Relaxed structures: Ba2ZrRuO6

One point defect at a time was put into Ba2ZrRuO6: O vacancy; Zr-on-Ba antisite. The perfect cell has 30 atoms. Its lattice was held, and the atoms relaxed.

Ba2ZrRuO6 (Fm-3m), spin-polarized, relaxed in r2SCAN:
{"group": "Fm-3m", "cell": {"a": 8.195}, "sites": [["Ba", "8c", 0.25, 0.25, 0.25], ["O", "24e", 0, 0, 0.2554], ["Ru", "4b", 0, 0, 0.5], ["Zr", "4a", 0, 0, 0]]}

A neutral O vacancy in Ba2ZrRuO6 (Fm-3m), 30-atom cell, spin-polarized, relaxed in r2SCAN:
{"group": "Fmm2", "cell": {"a": 8.195, "b": 24.585, "c": 8.195}, "sites": [["Ba", "8b", 0.25, 0.25, 0.4165], ["Ba", "16e", 0.2456, 0.0859, 0.4154], ["O", "4a", 0, 0, 0.4172], ["O", "8c", 0, 0.0797, 0.1538], ["O", "8c", 0, 0.083, 0.6821], ["O", "8c", 0, 0.1639, 0.4187], ["O", "8c", 0, 0.1674, 0.9142], ["O", "8c", 0, 0.2487, 0.6655], ["O", "8d", 0.2495, 0, 0.1729], ["O", "16e", 0.2438, 0.166, 0.6674], ["Ru", "4a", 0, 0, 0.1614], ["Ru", "8c", 0, 0.1661, 0.669], ["Zr", "4a", 0, 0, 0.6523], ["Zr", "8c", 0, 0.1681, 0.1649]]}

A neutral O vacancy in Ba2ZrRuO6 (Fm-3m), 30-atom cell, spin-polarized, relaxed in PBEsol:
{"group": "Fmm2", "cell": {"a": 8.137, "b": 24.412, "c": 8.137}, "sites": [["Ba", "8b", 0.25, 0.25, 0.4165], ["Ba", "16e", 0.2461, 0.0857, 0.4157], ["O", "4a", 0, 0, 0.4164], ["O", "8c", 0, 0.0806, 0.1556], ["O", "8c", 0, 0.0838, 0.6793], ["O", "8c", 0, 0.1646, 0.4217], ["O", "8c", 0, 0.1677, 0.9118], ["O", "8c", 0, 0.2481, 0.6656], ["O", "8d", 0.2481, 0, 0.172], ["O", "16e", 0.245, 0.1663, 0.6674], ["Ru", "4a", 0, 0, 0.162], ["Ru", "8c", 0, 0.1665, 0.6685], ["Zr", "4a", 0, 0, 0.654], ["Zr", "8c", 0, 0.1674, 0.1652]]}

A neutral Zr-on-Ba antisite in Ba2ZrRuO6 (Fm-3m), 30-atom cell, spin-polarized, relaxed in r2SCAN:
30
Lattice="-4.0976 -4.0976 0 -4.0976 4.0976 0 -4.0976 0 -12.2927" pbc="T T T"
Ru -8.243 0.003 -12.227
O -8.198 2.083 -12.069
O -6.202 -0.375 -11.74
O -8.714 0.35 -10.256
Ba -6.023 2.008 -10.256
Zr -5.319 -1.698 -10.226
O -3.955 -0.166 -10.222
O -6.205 -0.383 -8.692
O -8.181 2.042 -8.355
O -8.391 -2.118 -8.165
Zr -8.291 -0.085 -8.193
Ru -4.131 -0.025 -8.186
O -10.333 0.028 -7.994
Ba -6.188 -2.052 -6.165
O -4.286 -0.009 -6.151
O -8.067 0.053 -6.159
Ba -6.208 2.087 -6.085
O -2.062 0.022 -4.2
O -4.136 -2.09 -4.06
Ru -8.223 0.027 -4.098
Zr -4.134 0.027 -4.087
O -4.124 2.137 -4.108
O -6.194 0.038 -3.948
Ba -6.169 -2.004 -2.097
O -8.363 -0.015 -2.063
O -3.946 0.008 -1.952
Ba -6.153 2.113 -2.037
O -6.117 0.122 -0.188
Zr -8.099 0.103 -0.063
O -4.296 -2.037 -0.007

A neutral Zr-on-Ba antisite in Ba2ZrRuO6 (Fm-3m), 30-atom cell, spin-polarized, relaxed in PBEsol:
30
Lattice="-4.0686 -4.0686 0 -4.0686 4.0686 0 -4.0686 0 -12.206" pbc="T T T"
Ru -8.193 0.005 -12.14
O -8.136 2.045 -11.995
O -6.148 -0.353 -11.65
O -8.648 0.35 -10.181
Ba -5.983 2.002 -10.178
Zr -5.281 -1.67 -10.118
O -3.907 -0.157 -10.146
O -6.145 -0.34 -8.59
O -8.121 2.028 -8.281
O -8.309 -2.102 -8.131
Zr -8.235 -0.082 -8.128
Ru -4.104 -0.029 -8.131
O -10.275 0.034 -7.935
Ba -6.148 -2.041 -6.105
O -8.026 0.038 -6.099
O -4.264 -0.018 -6.132
Ba -6.155 2.053 -6.039
O -2.029 0.018 -4.184
Ru -8.171 0.021 -4.074
Zr -4.105 0.018 -4.055
O -4.1 2.094 -4.082
O -4.109 -2.059 -4.036
O -6.175 0.028 -3.93
Ba -6.131 -1.993 -2.1
O -8.31 -0.009 -2.061
Ba -6.115 2.093 -2.035
O -3.911 0.009 -1.943
O -6.074 0.107 -0.205
Zr -8.056 0.097 -0.066
O -4.25 -1.996 0
